Cd3GeO (Pm-3m)

Cd3GeO was built from Ca3GeO (Pm-3m) by replacing Ca by Cd.

Our DFT code relaxed the cell in r2SCAN, with our DFT code's soft PAW datasets, plane waves to 500 eV, Gaussian smearing of 0.1 eV. A copy was also relaxed with PBEsol (our DFT code) and the machine-learned potential MACE-MPA-0.

Computing times, on virtual CPUs of a shared AMD EPYC server
Method | k-points | One run
r2SCAN (our DFT code) | 9×9×9 | 26 s on 1 CPU
r2SCAN (GPAW) | 9×9×9 | not given
PBEsol (our DFT code) | 9×9×9 | 23 s on 1 CPU
rMGGAC (VASP) | 9×9×9 | not given
r2SCAN (our DFT code, second run) | 9×9×9 | 58 s on 1 CPU
HSE06 (our DFT code) | 9×9×9 | 38 s on 8 CPUs
MACE-MPA-0 | n/a | under 1 s on 1 CPU
One run is the wall time to compute the 5-atom cell from scratch, at fixed geometry with those k-points, plus any analysis of its bands, orbitals and charges, which differs between methods.

A machine-learned potential finds that this structure, once disturbed, distorts and gains at least 190 meV per atom. The density of states is a broadened average over interpolated bands, and can be 20% or more from the value at the Fermi level itself.

Cubic, Pm-3m (No. 221), with a = 4.565 Å
O 1b (1/2, 1/2, 1/2)
Cd 3c (0, 1/2, 1/2)
Ge 1a (0, 0, 0)

Property | r2SCAN | PBEsol | MACE-MPA-0
Formation energy (eV/atom) | −0.112 | −0.064 | −0.192
Volume per atom (Å³) | 19.03 | 18.71 | 19.54
Bulk modulus (GPa) | n/a | n/a | 93
Density of states at E_F (states/eV per atom) | 0.31 | 0.36 | n/a
Highest phonon at Γ (cm⁻¹) | n/a | 328 | 301

It has no band gap in r2SCAN. It has none in HSE06 either.

At 0 K, PBEsol finds it unstable, with imaginary vibration at the zone centre (down to 81i cm⁻¹).